Relaxed structures: BaAg2SiSTe3

The amount of Bi in BaAg2SiSTe3 was varied, by putting it in place of one Te atom (site 3 of 3) in cells of 48, 32 and 16 atoms. In each cell the atoms and the lattice relaxed.

BaAg2SiSTe3 (P1), relaxed in mBEEF (VASP):
8
Lattice="-6.6399 -0.136 -0.0526 3.0551 3.3691 5.3404 2.5293 3.7864 -5.3253" pbc="T T T"
Ba -0.834 2.897 -2.69
Te 2.407 4.532 -2.737
Te -2.943 0.765 -0.644
Ag 5.425 7.013 0.026
Te -0.086 4.244 0.631
Ag 1.724 2.131 0.775
Si -1.011 3.112 2.684
S -3.104 3.167 2.816

Bi substituting for Te (site 3 of 3) in BaAg2SiSTe3 (P1), 5.56% Bi, spin-polarized, relaxed in r2SCAN (our DFT code):
48
Lattice="-1.4789 -10.7068 5.3362 -6.2045 -0.4816 10.676 -6.8426 0.299 -10.5313" pbc="T T T"
Te -5.751 -2.483 -5.863
Te -8.548 -6.248 -4.67
Ag -7.684 -1.233 -4.369
Ba -6.227 -4.186 -2.67
Te -8.521 -9.709 -2.569
Si -3.994 -0.197 -2.597
Si -9.405 -7.32 -2.542
Te -9.544 -2.745 -2.515
Te -3.024 -2.561 -2.526
Si -10.482 -0.389 -2.526
S -5.003 -7.146 -2.408
S -6.122 -0.267 -2.429
Te -8.288 -6.26 -0.538
Ag -5.522 -7.182 0.118
Ag -6.538 -0.161 0.116
Te -4.633 -9.912 0.544
Te -11.155 -9.954 0.7
Te -12.177 -2.99 0.699
Te -5.687 -2.931 0.655
Ag -3.696 -4.907 0.945
Ag -10.168 -4.954 0.98
Ba -2.132 -7.908 2.422
Ba -9.867 -1.055 2.634
Ba -3.387 -0.928 2.628
Ba -8.77 -7.986 2.673
Te -5.531 -6.412 2.781
Si -13.019 -4.088 2.817
Si -6.517 -4.053 2.769
Te -12.068 -6.439 2.853
S -2.083 -3.868 2.859
S -8.626 -4.032 2.977
Bi -4.311 -9.566 4.695
Te -5.452 -2.909 4.749
Te -10.884 -9.996 4.816
Ag -1.574 -10.698 5.312
Ag -2.651 -3.806 5.358
Ag -9.231 -3.938 5.504
Te -8.22 -6.637 5.966
Ag -7.406 -1.682 6.236
Ag -12.731 -8.665 6.333
Ag -6.291 -8.735 6.43
Ba -5.928 -4.575 7.927
Te -8.211 -10.085 8.143
Si -9.102 -7.707 8.071
S -4.667 -7.527 8.236
S -5.758 -0.689 8.183
Te -8 -6.566 10.04
Ag -5.195 -7.453 10.723

Bi substituting for Te (site 3 of 3) in BaAg2SiSTe3 (P1), 5.56% Bi, spin-polarized, relaxed in PBEsol (our DFT code):
48
Lattice="-1.57 -10.6701 5.1371 -6.0963 -0.5042 10.3649 -6.5489 0.2044 -10.1279" pbc="T T T"
Te -5.534 -2.387 -5.683
Te -8.369 -6.341 -4.595
Ag -7.496 -1.354 -4.099
Ba -5.977 -4.297 -2.704
Si -3.841 -0.246 -2.495
Si -9.14 -7.395 -2.431
Si -10.137 -0.492 -2.385
Te -8.231 -9.765 -2.296
S -4.95 -7.199 -2.254
Te -2.861 -2.601 -2.325
S -5.972 -0.389 -2.27
Te -9.196 -2.841 -2.233
Te -8.052 -6.172 -0.507
Ag -0.126 -0.031 0.078
Ag -5.404 -7.202 0.244
Ag -6.34 -0.183 0.228
Te -4.676 -9.948 0.405
Te -5.621 -2.965 0.534
Te -11 -10.022 0.611
Te -11.897 -3.109 0.629
Ag -3.669 -4.943 1.036
Ag -9.952 -5.087 1.118
Ba -3.235 -0.977 2.375
Ba -8.499 -8.116 2.483
Ba -9.485 -1.222 2.45
Si -6.34 -4.096 2.68
Si -12.667 -4.183 2.78
S -2.134 -3.866 2.803
Te -5.346 -6.46 2.879
Te -11.725 -6.527 2.967
S -8.454 -4.121 2.967
Bi -4.285 -9.445 4.5
Te -5.309 -2.775 4.568
Te -10.649 -9.901 4.669
Ag -2.663 -3.812 5.269
Ag -9.021 -3.952 5.432
Te -8.176 -6.668 5.686
Ag -7.254 -1.723 6.156
Ag -12.509 -8.809 6.321
Ag -6.252 -8.689 6.272
Ba -5.779 -4.67 7.531
Si -8.941 -7.74 7.829
Te -8.034 -10.102 8.027
S -4.7 -7.563 8.012
S -5.709 -0.745 8.002
Te -7.87 -6.447 9.715
Ag -5.207 -7.44 10.461
Ba -8.194 -8.494 12.549

Bi substituting for Te (site 3 of 3) in BaAg2SiSTe3 (P1), 8.33% Bi, spin-polarized, relaxed in r2SCAN (our DFT code):
32
Lattice="7.6049 -6.8666 -0.0783 0.3065 -0.3965 10.6264 -9.4042 -3.4248 -5.1914" pbc="T T T"
Te -2.054 -9.564 -2.647
Si -2.911 -7.166 -2.622
Ba -6.275 -4.121 -2.634
S 1.484 -7.152 -2.512
S -5.008 -7.048 -2.362
Te -1.756 -6.11 -0.637
Ag 7.492 -6.897 -0.094
Ag 1.107 -7.003 0.042
Te 0.857 -2.79 0.596
Te -5.689 -2.949 0.678
Ag -3.64 -4.895 0.956
Ag 2.822 -4.855 1.019
Ba -2.121 -7.969 2.408
Ba 4.21 -7.823 2.529
Te 0.925 -6.25 2.74
Si 0 -3.883 2.702
Te -5.496 -6.442 2.807
Si -6.502 -4.099 2.785
S -2.11 -3.863 2.904
S -8.62 -4.113 2.955
Te 1.083 -2.767 4.69
Te -5.477 -2.931 4.774
Ag 3.897 -3.708 5.329
Ag -2.718 -3.814 5.426
Te 4.759 -6.478 5.751
Te -1.765 -6.518 5.859
Ag 0.233 -8.461 6.159
Ag -0.897 -1.602 6.179
Si 3.921 -7.482 7.944
Ba 0.625 -4.509 7.878
Te -2.712 -2.978 8.091
Bi 5.08 -6.138 9.9

Bi substituting for Te (site 3 of 3) in BaAg2SiSTe3 (P1), 8.33% Bi, spin-polarized, relaxed in PBEsol (our DFT code):
32
Lattice="7.3215 -6.7677 -0.1479 0.2257 -0.3561 10.2932 -9.1118 -3.4948 -4.9812" pbc="T T T"
Ba -6.038 -4.21 -2.67
Si -2.855 -7.141 -2.551
Te -1.981 -9.524 -2.446
S 1.352 -7.134 -2.441
S -4.954 -7.08 -2.225
Te -1.736 -5.943 -0.632
Ag 7.165 -6.783 -0.084
Ag 1.017 -6.911 0.052
Te 0.699 -2.753 0.453
Te -5.631 -2.969 0.563
Ag 2.671 -4.749 1.002
Ag -3.631 -4.928 1.059
Ba -2.041 -8.052 2.168
Ba 4.077 -7.779 2.197
Si -0.031 -3.862 2.588
Te 0.893 -6.22 2.725
Si -6.34 -4.137 2.701
Te -5.305 -6.486 2.893
S -2.144 -3.862 2.863
Te 1.049 -2.626 4.502
Te -5.343 -2.789 4.591
Ag 3.732 -3.665 5.234
Ag -2.71 -3.774 5.326
Te 4.466 -6.421 5.389
Te -1.881 -6.483 5.555
Ag 0.059 -8.44 6.017
Ag -0.924 -1.592 6.06
Ba 0.591 -4.509 7.499
Si 3.711 -7.379 7.626
Te -2.646 -2.972 7.948
S 0.648 -0.724 7.942
Bi 4.831 -5.888 9.488

Bi substituting for Te (site 3 of 3) in BaAg2SiSTe3 (P1), 16.7% Bi, spin-polarized, relaxed in r2SCAN (our DFT code):
16
Lattice="3.7012 -3.1908 -5.4511 -3.913 3.5612 -5.2904 5.4996 6.9809 -0.1193" pbc="T T T"
Ag 1.718 2.8 -10.24
Te -0.494 0.924 -8.064
Si 5.201 3.531 -8.144
Ba 1.832 6.367 -8.097
S 3.07 3.379 -8
Bi 6.324 4.822 -6.134
Te -0.183 4.339 -5.995
Ag 9.15 3.814 -5.572
Ag 2.731 3.615 -5.386
Te 2.381 7.746 -4.853
Te 3.415 0.85 -4.844
Ag 4.369 5.75 -4.405
Ba -0.764 2.936 -2.804
Si 2.58 -0.244 -2.708
Te 2.478 4.361 -2.635
S 0.48 -0.05 -2.478

Bi substituting for Te (site 3 of 3) in BaAg2SiSTe3 (P1), 16.7% Bi, spin-polarized, relaxed in PBEsol (our DFT code) (doubtful):
16
Lattice="3.5862 -3.1718 -5.2751 -3.736 3.5278 -5.0748 5.3768 7.0258 -0.1334" pbc="T T T"
Ag 5.091 7.317 -10.401
Ag 1.517 2.483 -9.462
Ba 1.969 6.376 -8.042
Si 5.15 3.607 -7.873
Te -0.244 0.931 -7.635
S 3.017 3.454 -7.639
Bi 6.27 5.103 -6.011
Te -0.137 4.617 -5.825
Ag 2.557 3.654 -5.147
Te 3.26 0.886 -4.82
Te 2.304 7.752 -4.826
Ag 4.252 5.79 -4.276
Ba -0.501 2.726 -2.896
Si 2.536 -0.2 -2.638
Te 2.532 4.418 -2.465
S 0.421 -0.192 -2.345

Bi substituting for Te (site 3 of 3) in BaAg2SiSTe3 (P1), 16.7% Bi, spin-polarized, relaxed in mBEEF (VASP) (doubtful):
16
Lattice="3.6667 -3.1108 -5.4345 -3.9771 3.4994 -5.3586 5.7339 7.0751 -0.0826" pbc="T T T"
Ag 1.99 3.065 -10.287
Te -0.605 0.855 -8.193
Si 5.362 3.719 -8.083
S 3.243 3.572 -7.986
Ba 1.908 6.494 -8.05
Bi 6.469 5.134 -6.146
Te -0.149 4.281 -6.036
Ag 8.989 3.763 -5.571
Ag 2.556 3.437 -5.367
Te 2.591 7.838 -4.796
Te 3.58 0.873 -4.75
Ag 4.331 5.639 -4.565
Ba -0.716 2.968 -2.783
Si 2.622 -0.224 -2.66
Te 2.584 4.452 -2.712
S 0.557 0.02 -2.482
